Relaxed structures: La2PbI2

In La2PbI2, one La atom in 14 was replaced by Y or Pr. All runs used one cell of 35 atoms, in which the atoms and the lattice relaxed.

La2PbI2 (P-3m1), relaxed in HSE06+D3(BJ) (our DFT code):
{"group": "P-3m1", "cell": {"a": 4.575, "c": 10.56}, "sites": [["I", "2d", "1/3", "2/3", 0.3531], ["La", "2d", "1/3", "2/3", 0.8296], ["Pb", "1a", 0, 0, 0]]}

La2PbI2 (P-3m1), relaxed in optB88-vdW (SIESTA):
{"group": "P-3m1", "cell": {"a": 4.646, "c": 10.885}, "sites": [["I", "2d", "1/3", "2/3", 0.6503], ["La", "2d", "1/3", "2/3", 0.1675], ["Pb", "1a", 0, 0, 0]]}

Y substituting for La in La2PbI2 (P-3m1), 1 in 14, relaxed in r2SCAN+D3(BJ) (our DFT code):
{"group": "P3", "cell": {"a": 12.26, "c": 10.87}, "sites": [["I", "1a", 0, 0, 0.6549], ["I", "1c", "2/3", "1/3", 0.3468], ["I", "3d", 0.0949, 0.4768, 0.3476], ["I", "3d", 0.1423, 0.7128, 0.6543], ["I", "3d", 0.2207, 0.1766, 0.3381], ["I", "3d", 0.4286, 0.1428, 0.654], ["La", "1c", "2/3", "1/3", 0.8347], ["La", "3d", 0.0955, 0.4748, 0.8359], ["La", "3d", 0.1422, 0.7157, 0.1685], ["La", "3d", 0.2385, 0.191, 0.8338], ["La", "3d", 0.4264, 0.1424, 0.1683], ["Pb", "1b", "1/3", "2/3", 0.0028], ["Pb", "3d", 0.0471, 0.236, 0.0006], ["Pb", "3d", 0.4766, 0.3816, 0.0019], ["Y", "1a", 0, 0, 0.1525]]}

Y substituting for La in La2PbI2 (P-3m1), 1 in 14, relaxed in rVV10 (our DFT code):
{"group": "P3", "cell": {"a": 12.356, "c": 10.78}, "sites": [["I", "1a", 0, 0, 0.6494], ["I", "1c", "2/3", "1/3", 0.3528], ["I", "3d", 0.095, 0.4767, 0.3537], ["I", "3d", 0.142, 0.7127, 0.6478], ["I", "3d", 0.2209, 0.1767, 0.3447], ["I", "3d", 0.4283, 0.1429, 0.6474], ["La", "1c", "2/3", "1/3", 0.8303], ["La", "3d", 0.0956, 0.4747, 0.8317], ["La", "3d", 0.142, 0.7156, 0.1727], ["La", "3d", 0.2387, 0.1911, 0.8297], ["La", "3d", 0.4264, 0.1425, 0.1725], ["Pb", "1b", "1/3", "2/3", 0.0027], ["Pb", "3d", 0.0471, 0.236, 0.0007], ["Pb", "3d", 0.4768, 0.3817, 0.0019], ["Y", "1a", 0, 0, 0.1563]]}

Y substituting for La in La2PbI2 (P-3m1), 1 in 14, relaxed in HSE06+D3(BJ) (our DFT code):
{"group": "P3", "cell": {"a": 12.06, "c": 10.535}, "sites": [["I", "1a", 0, 0, 0.352], ["I", "1c", "2/3", "1/3", 0.6455], ["I", "3d", 0.0949, 0.6182, 0.6448], ["I", "3d", 0.1419, 0.4292, 0.3539], ["I", "3d", 0.2204, 0.044, 0.6537], ["I", "3d", 0.4282, 0.2852, 0.3543], ["La", "1c", "2/3", "1/3", 0.1699], ["La", "3d", 0.0956, 0.6209, 0.1685], ["La", "3d", 0.1421, 0.4266, 0.8272], ["La", "3d", 0.2386, 0.0476, 0.1703], ["La", "3d", 0.4264, 0.2839, 0.8274], ["Pb", "1b", "1/3", "2/3", 0.9974], ["Pb", "3d", 0.0471, 0.811, 0.9992], ["Pb", "3d", 0.4767, 0.095, 0.9982], ["Y", "1a", 0, 0, 0.8429]]}

Y substituting for La in La2PbI2 (P-3m1), 1 in 14, relaxed in optB88-vdW (SIESTA):
{"group": "P3", "cell": {"a": 12.25, "c": 10.868}, "sites": [["I", "1b", "1/3", "2/3", 0.651], ["I", "1c", "2/3", "1/3", 0.3511], ["I", "3d", 0.0459, 0.2372, 0.6499], ["I", "3d", 0.1131, 0.4904, 0.3422], ["I", "3d", 0.2385, 0.1899, 0.3518], ["I", "3d", 0.4762, 0.3813, 0.6494], ["La", "1c", "2/3", "1/3", 0.833], ["La", "3d", 0.0489, 0.2401, 0.1697], ["La", "3d", 0.0947, 0.4756, 0.8326], ["La", "3d", 0.2378, 0.1921, 0.8346], ["La", "3d", 0.4758, 0.3825, 0.1694], ["Pb", "1a", 0, 0, 0.0026], ["Pb", "3d", 0.1448, 0.7137, 0.0011], ["Pb", "3d", 0.4284, 0.1434, 0.0017], ["Y", "1b", "1/3", "2/3", 0.1551]]}
